Relaxed structures: Hf3Se4Te2

In Hf3Se4Te2, every Hf atom was replaced by Zr or Sn. Each began in the structure of Hf3Se4Te2, and the atoms and the lattice relaxed within its symmetry.

Hf3Se4Te2 (P-3m1), relaxed in r2SCAN+D3(BJ) (our DFT code):
{"group": "P-3m1", "cell": {"a": 3.821, "c": 19.254}, "sites": [["Hf", "1a", 0, 0, 0], ["Hf", "2c", 0, 0, 0.3169], ["Se", "2d", "1/3", "2/3", 0.0793], ["Se", "2d", "1/3", "2/3", 0.76], ["Te", "2d", "1/3", "2/3", 0.4127]]}

Hf3Se4Te2 (P-3m1), relaxed in rVV10 (our DFT code):
{"group": "P-3m1", "cell": {"a": 3.861, "c": 19.263}, "sites": [["Hf", "1a", 0, 0, 0], ["Hf", "2c", 0, 0, 0.3162], ["Se", "2d", "1/3", "2/3", 0.081], ["Se", "2d", "1/3", "2/3", 0.7622], ["Te", "2d", "1/3", "2/3", 0.414]]}

Hf3Se4Te2 (P-3m1), relaxed in SCAN+rVV10 (VASP):
{"group": "P-3m1", "cell": {"a": 3.797, "c": 19.327}, "sites": [["Hf", "1a", 0, 0, 0], ["Hf", "2c", 0, 0, 0.3171], ["Se", "2d", "1/3", "2/3", 0.079], ["Se", "2d", "1/3", "2/3", 0.7592], ["Te", "2d", "1/3", "2/3", 0.413]]}

Hf3Se4Te2 (P-3m1), relaxed in HSE06+D3(BJ) (our DFT code):
{"group": "P-3m1", "cell": {"a": 3.767, "c": 18.452}, "sites": [["Hf", "1a", 0, 0, 0], ["Hf", "2c", 0, 0, 0.3191], ["Se", "2d", "1/3", "2/3", 0.0837], ["Se", "2d", "1/3", "2/3", 0.7624], ["Te", "2d", "1/3", "2/3", 0.4192]]}

Zr3Se4Te2 (P-3m1), relaxed in r2SCAN+D3(BJ) (our DFT code):
{"group": "P-3m1", "cell": {"a": 3.848, "c": 19.165}, "sites": [["Se", "2d", "1/3", "2/3", 0.0803], ["Se", "2d", "1/3", "2/3", 0.7611], ["Te", "2d", "1/3", "2/3", 0.4142], ["Zr", "1a", 0, 0, 0], ["Zr", "2c", 0, 0, 0.3165]]}

Zr3Se4Te2 (P-3m1), relaxed in rVV10 (our DFT code):
{"group": "P-3m1", "cell": {"a": 3.882, "c": 19.217}, "sites": [["Se", "2d", "1/3", "2/3", 0.0818], ["Se", "2d", "1/3", "2/3", 0.763], ["Te", "2d", "1/3", "2/3", 0.4153], ["Zr", "1a", 0, 0, 0], ["Zr", "2c", 0, 0, 0.3159]]}

Zr3Se4Te2 (P-3m1), relaxed in rev-vdW-DF2 (VASP):
{"group": "P-3m1", "cell": {"a": 3.818, "c": 19.091}, "sites": [["Se", "2d", "1/3", "2/3", 0.0824], ["Se", "2d", "1/3", "2/3", 0.7627], ["Te", "2d", "1/3", "2/3", 0.4168], ["Zr", "1a", 0, 0, 0], ["Zr", "2c", 0, 0, 0.3169]]}

Zr3Se4Te2 (P-3m1), relaxed in SCAN+rVV10 (VASP):
{"group": "P-3m1", "cell": {"a": 3.847, "c": 19.32}, "sites": [["Se", "2d", "1/3", "2/3", 0.0799], ["Se", "2d", "1/3", "2/3", 0.7611], ["Te", "2d", "1/3", "2/3", 0.4134], ["Zr", "1a", 0, 0, 0], ["Zr", "2c", 0, 0, 0.316]]}

Zr3Se4Te2 (P-3m1), relaxed in HSE06+D3(BJ) (our DFT code):
{"group": "P-3m1", "cell": {"a": 3.775, "c": 18.35}, "sites": [["Se", "2d", "1/3", "2/3", 0.0847], ["Se", "2d", "1/3", "2/3", 0.7634], ["Te", "2d", "1/3", "2/3", 0.4206], ["Zr", "1a", 0, 0, 0], ["Zr", "2c", 0, 0, 0.3188]]}

Sn3Se4Te2 (P-3m1), relaxed in rev-vdW-DF2 (VASP):
{"group": "P-3m1", "cell": {"a": 3.942, "c": 18.62}, "sites": [["Se", "2d", "1/3", "2/3", 0.085], ["Se", "2d", "1/3", "2/3", 0.7689], ["Sn", "1a", 0, 0, 0], ["Sn", "2c", 0, 0, 0.3161], ["Te", "2d", "1/3", "2/3", 0.4188]]}

Sn3Se4Te2 (P-3m1), relaxed in SCAN+rVV10 (VASP):
{"group": "P-3m1", "cell": {"a": 3.913, "c": 19.187}, "sites": [["Se", "2d", "1/3", "2/3", 0.0809], ["Se", "2d", "1/3", "2/3", 0.766], ["Sn", "1a", 0, 0, 0], ["Sn", "2c", 0, 0, 0.3152], ["Te", "2d", "1/3", "2/3", 0.4114]]}

Sn3Se4Te2 (P-3m1), relaxed in HSE06+D3(BJ) (our DFT code):
{"group": "P-3m1", "cell": {"a": 3.875, "c": 18.208}, "sites": [["Se", "2d", "1/3", "2/3", 0.084], ["Se", "2d", "1/3", "2/3", 0.7665], ["Sn", "1a", 0, 0, 0], ["Sn", "2c", 0, 0, 0.318], ["Te", "2d", "1/3", "2/3", 0.4164]]}
